Relaxed structures: CsCl

The crystal structure of CsCl was changed from rocksalt to CsCl type, zinc blende or wurtzite. The composition was held, and the atoms and the lattice relaxed within each structure's symmetry.

CsCl (Fm-3m), relaxed in PBEsol (Quantum ESPRESSO):
{"group": "Fm-3m", "cell": {"a": 6.886}, "sites": [["Cl", "4b", 0, 0, 0.5], ["Cs", "4a", 0, 0, 0]]}

CsCl (Fm-3m), relaxed in MS2 (GPAW):
{"group": "Fm-3m", "cell": {"a": 6.996}, "sites": [["Cl", "4b", 0, 0, 0.5], ["Cs", "4a", 0, 0, 0]]}

CsCl (Pm-3m), relaxed in MS2 (GPAW):
{"group": "Pm-3m", "cell": {"a": 4.137}, "sites": [["Cl", "1b", 0.5, 0.5, 0.5], ["Cs", "1a", 0, 0, 0]]}

CsCl (F-43m), relaxed in MS2 (GPAW):
{"group": "F-43m", "cell": {"a": 7.757}, "sites": [["Cl", "4d", 0.25, 0.25, 0.75], ["Cs", "4a", 0, 0, 0]]}

CsCl (P63/mmc), relaxed in MS2 (GPAW):
{"group": "P6_3/mmc", "cell": {"a": 5.911, "c": 6.948}, "sites": [["Cl", "2c", "1/3", "2/3", 0.25], ["Cs", "2d", "1/3", "2/3", 0.75]]}
